Relaxed structures: CaRuNiGa2

Films of CaRuNiGa2 with (100) faces were cut to different thicknesses. Each has the bulk's composition, and bare surfaces. The in-plane lattice was held at the bulk's, and all atoms relaxed.

CaRuNiGa2 (I-4m2), relaxed in PBEsol (GPAW):
{"group": "I-4m2", "cell": {"a": 4.138, "c": 10.101}, "sites": [["Ca", "2a", 0, 0, 0], ["Ga", "4e", 0, 0, 0.3699], ["Ni", "2c", 0, 0.5, 0.25], ["Ru", "2d", 0, 0.5, 0.75]]}

The (100) surface of CaRuNiGa2 (I-4m2), 4.1 Å film, relaxed in r2SCAN (VASP):
10
Lattice="4.171 0 0 0 10.0514 0 0 0 15.0638" pbc="T T F"
Ga 2.086 8.765 6.128
Ga 2.086 1.319 6.18
Ca 2.086 5.023 6.652
Ru 0 7.575 6.842
Ni 0 2.447 6.912
Ru 2.086 2.549 8.221
Ni 2.086 7.473 8.152
Ca 0 10.049 8.412
Ga 0 3.739 8.936
Ga 0 6.344 8.884

The (100) surface of CaRuNiGa2 (I-4m2), 4.1 Å film, relaxed in PBEsol (GPAW):
10
Lattice="4.1385 0 0 0 10.1008 0 0 0 15.0638" pbc="T T F"
Ga 2.069 1.321 6.122
Ga 2.069 8.787 6.123
Ca 2.069 5.072 6.695
Ni 0 2.465 6.881
Ru 0 7.607 6.889
Ru 2.069 2.556 8.175
Ni 2.069 7.515 8.183
Ca 0 0.022 8.369
Ga 0 3.737 8.941
Ga 0 6.371 8.942

The (100) surface of CaRuNiGa2 (I-4m2), 6.2 Å film, relaxed in r2SCAN (VASP):
15
Lattice="4.171 0 0 0 10.0514 0 0 0 17.1275" pbc="T T F"
Ga 2.086 8.731 6.34
Ga 2.086 1.281 6.494
Ca 2.086 5.132 6.491
Ru 0 7.537 6.512
Ni 0 2.3 6.985
Ru 2.086 2.62 8.564
Ga 0 3.974 8.564
Ga 0 6.421 8.564
Ni 2.086 7.611 8.564
Ca 0 9.823 8.564
Ni 0 2.3 10.143
Ga 2.086 1.281 10.634
Ca 2.086 5.132 10.637
Ru 0 7.537 10.615
Ga 2.086 8.731 10.788

The (100) surface of CaRuNiGa2 (I-4m2), 6.2 Å film, relaxed in PBEsol (GPAW):
15
Lattice="4.1385 0 0 0 10.1008 0 0 0 17.1275" pbc="T T F"
Ga 2.069 8.771 6.335
Ga 2.069 1.283 6.485
Ca 2.069 5.184 6.508
Ru 0 7.562 6.505
Ni 0 2.288 7.043
Ru 2.069 2.632 8.564
Ga 0 4.022 8.564
Ga 0 6.465 8.564
Ni 2.069 7.658 8.564
Ca 0 9.855 8.564
Ni 0 2.288 10.084
Ga 2.069 1.283 10.642
Ca 2.069 5.184 10.62
Ru 0 7.562 10.622
Ga 2.069 8.771 10.792

The (100) surface of CaRuNiGa2 (I-4m2), 8.3 Å film, relaxed in r2SCAN (VASP):
20
Lattice="4.171 0 0 0 10.0514 0 0 0 19.1913" pbc="T T F"
Ga 2.086 1.262 6.283
Ga 2.086 8.653 6.268
Ca 2.086 5.145 6.544
Ru 0 7.48 6.667
Ni 0 2.346 6.859
Ru 2.086 2.596 8.304
Ca 0 9.942 8.422
Ni 2.086 7.592 8.513
Ga 0 3.849 8.661
Ga 0 6.418 8.788
Ga 2.086 1.392 10.403
Ga 2.086 8.874 10.53
Ni 0 2.567 10.678
Ca 2.086 4.916 10.77
Ru 0 7.622 10.887
Ni 2.086 7.372 12.332
Ru 2.086 2.454 12.524
Ca 0 0.119 12.647
Ga 0 3.627 12.924
Ga 0 6.288 12.908

The (100) surface of CaRuNiGa2 (I-4m2), 8.3 Å film, relaxed in PBEsol (GPAW):
20
Lattice="4.1385 0 0 0 10.1008 0 0 0 19.1913" pbc="T T F"
Ga 2.069 1.275 6.245
Ga 2.069 8.693 6.244
Ca 2.069 5.176 6.584
Ru 0 7.501 6.719
Ni 0 2.371 6.873
Ru 2.069 2.615 8.275
Ca 0 9.993 8.392
Ni 2.069 7.627 8.487
Ga 0 3.868 8.699
Ga 0 6.436 8.844
Ga 2.069 1.385 10.347
Ga 2.069 8.918 10.492
Ni 0 2.577 10.704
Ca 2.069 4.943 10.8
Ru 0 7.666 10.916
Ni 2.069 7.421 12.318
Ru 2.069 2.45 12.472
Ca 0 0.126 12.608
Ga 0 3.643 12.948
Ga 0 6.325 12.946
